ScBN2 (P21/m)

This crystal was modelled from AlBN2 (P21/m; itself made from BN by substitution) by replacing Al by Sc.

Method
We optimised the atoms and lattice with plane-wave r2SCAN+D3(BJ) in VASP, keeping the symmetry. We then ran the hybrid HSE06+D3(BJ) (VASP) and SOGGA (VASP) on the result. For comparison we relaxed it with rev-vdW-DF2 (VASP).

Computing times, on virtual CPUs of a shared Intel Xeon server
Method | k-points | One run
r2SCAN+D3(BJ) (VASP) | 8×14×4 | not given
r2SCAN+D3(BJ) (GPAW) | 8×14×4 | 13 min on 8 CPUs
rev-vdW-DF2 (VASP) | 8×14×4 | not given
SOGGA (VASP) | 8×14×4 | not given
r2SCAN+rVV10 (VASP) | 8×14×4 | not given
HSE06+D3(BJ) (VASP) | 8×12×4 | not given
One run is the wall time to compute the 8-atom cell from scratch, at fixed geometry with those k-points, plus any analysis of its bands, orbitals and charges, which differs between methods. HSE06+D3(BJ) (VASP) takes its exact exchange from every second k-point along each axis.

An atom moved by 1.2 Å as the cell relaxed, so its bonds may not be those that it was built with. The cell's proportions changed by 91% as it relaxed. A machine-learned potential finds that this structure, once disturbed, distorts and gains at least 339 meV per atom. HSE06+D3(BJ) tends to make a metal's bands too wide and its moments too large, so a GGA is often nearer to measurement. SOGGA is a GGA for solids, which keeps the gradient expansion to second order. The density of states is a broadened average over interpolated bands, and can be 20% or more from the value at the Fermi level itself.

Structure
{"space_group": "P21/m (No. 11)", "abc_angstrom": [5.27, 2.646, 5.667], "angles": [90, 94.95, 90], "sites": [["B", "2e", 0.2513, 0.25, 0.7464], ["N", "2e", 0.6065, 0.25, 0.2326], ["N", "2e", 0.0067, 0.25, 0.584], ["Sc", "2e", 0.2691, 0.75, 0.1398]]}

Properties
Property | Method and value
Formation energy (eV/atom) | r2SCAN+D3(BJ) gives −0.602, rev-vdW-DF2 gives −0.588
Volume per atom (Å³) | r2SCAN+D3(BJ) gives 9.84, rev-vdW-DF2 gives 9.93
Density of states at E_F (states/eV per atom) | r2SCAN+D3(BJ) gives 0.27, HSE06+D3(BJ) gives 0.16, rev-vdW-DF2 gives 0.37, SOGGA gives 0.36

It has no band gap in r2SCAN+D3(BJ), and the states at the Fermi level are mainly Sc d. It has none in HSE06+D3(BJ) either.